Li3CeBiAs (C2/m)

Li3CeBiAs was derived from Li3CeSb2 (P-3m1) by replacing Sb by As, then replacing 50% of the As by Bi in an ordered pattern.

PBEsol: plane-wave DFT (VASP), gave the structure
PBEsol+SOC: plane-wave DFT (VASP), at the PBEsol geometry
PET-OMat-S: machine-learned potential, relaxed for itself

Computing times, on virtual CPUs of a shared Intel Xeon server
Method | k-points | One run
PBEsol (VASP) | 7×7×7 | not given
PBEsol+SOC (VASP) | 7×7×7 | not given
r2SCAN (GPAW) | 7×7×7 | 27 min on 8 CPUs
PET-OMat-S | n/a | under 1 s on 1 CPU
One run is the wall time to compute the 12-atom cell from scratch, at fixed geometry with those k-points, plus any analysis of its bands, orbitals and charges, which differs between methods.

Bulk Li3CeBiAs was computed with parallel spins. At its relaxed geometry under PBEsol, one antiparallel start ends about 20 meV per magnetic atom higher, and no other order was tried.

data_Li3CeBiAs
_symmetry_space_group_name_H-M 'C2/m'
_symmetry_Int_Tables_number 12
_cell_length_a 16.103
_cell_length_b 4.416
_cell_length_c 7.739
_cell_angle_alpha 90
_cell_angle_beta 117.97
_cell_angle_gamma 90
loop_
_atom_site_label
_atom_site_fract_x
_atom_site_fract_y
_atom_site_fract_z
Li1 0 0 0
Li2 0 0.5 0.5
Li3 0.0782 0 0.7585
Li4 0.5689 0 0.2221
As1 0.3752 0 0.0399
Bi1 0.1238 0 0.4573
Ce1 0.2473 0 0.2258

At 0 K, PET-OMat-S finds no imaginary vibration in a supercell of 24 atoms. Its PBEsol energy of mixing from Li3CeAs2 and Li3CeBi2 in the P-3m1 structure is +19 meV/atom.

Property | Method and value
Formation energy (eV/atom) | PBEsol gives −0.773, PET-OMat-S gives −0.783
Spin moment per atom (μB) | PBEsol gives 0.16, PBEsol+SOC gives 0.15
Volume per atom (Å³) | PBEsol gives 20.25, PET-OMat-S gives 21.26
Bulk modulus (GPa) | PET-OMat-S gives 40

It has no band gap in PBEsol.